RbSc5Te2Se6 (Cm)

This crystal was modelled from RbSc5Te8 (C2/m) by replacing 75% of the Te by Se in an ordered pattern.

Method
The geometry is from r2SCAN (VASP, 450 eV cutoff) under symmetry constraints. Single-point runs followed with the hybrid HSE06 (VASP).

Computing times, on virtual CPUs of a shared Intel Xeon server
Method | k-points | One run
r2SCAN (VASP) | 6×3×6 | 3.6 min on 8 CPUs
M06-HF (VASP) | 3×2×3 | 29 min on 16 CPUs
HSE06 (VASP) | 3×2×3 | 12 min on 16 CPUs
One run is the wall time to compute the 14-atom cell from scratch, at fixed geometry with those k-points, plus any analysis of its bands, orbitals and charges, which differs between methods.

Spin-orbit coupling is left out of the properties listed below, though the crystal holds Te.

Structure
data_RbSc5Te2Se6
_symmetry_space_group_name_H-M 'Cm'
_symmetry_Int_Tables_number 8
_cell_length_a 20.563
_cell_length_b 3.975
_cell_length_c 9.819
_cell_angle_alpha 90
_cell_angle_beta 104.26
_cell_angle_gamma 90
loop_
_atom_site_label
_atom_site_fract_x
_atom_site_fract_y
_atom_site_fract_z
Sc1 0.5064 0 0.5028
Sc2 0.8498 0 0.5272
Sc3 0.1582 0 0.4683
Sc4 0.784 0 0.1567
Sc5 0.1962 0 0.853
Rb1 0.0042 0 0.9926
Te1 0.9268 0 0.3186
Se1 0.0779 0 0.6526
Te2 0.7418 0 0.6695
Se2 0.2668 0 0.3525
Se3 0.6592 0 0.997
Se4 0.3196 0 0.0119
Se5 0.5897 0 0.3248
Se6 0.4195 0 0.6726

Stability
At 0 K, the machine-learned potential PET-OMat-S finds no imaginary vibration in a supercell of 56 atoms. Its r2SCAN energy of mixing from RbSc5Te8 and RbSc5Se8 in the C2/m structure is +16 meV/atom.

Properties
Property | r2SCAN | HSE06
Band gap (eV) | 0.92 | 1.43
Formation energy (eV/atom) | −1.828 | n/a
Volume per atom (Å³) | 27.78 | n/a
Harmonic-mean electron mass (m_e) | 0.906 | n/a

In r2SCAN the gap is indirect; the valence edge is mainly Te p and Se p; the conduction edge is mainly Sc d. M06-HF typically makes a semiconductor's gap 4.5 eV too wide. The hybrid M06-HF in the program VASP disagrees on the band gap, giving 6.45 eV. PBEsol in the program VASP disagrees on the band gap, giving 0.39 eV. mBJ in the program VASP has no result, as it failed a test of convergence.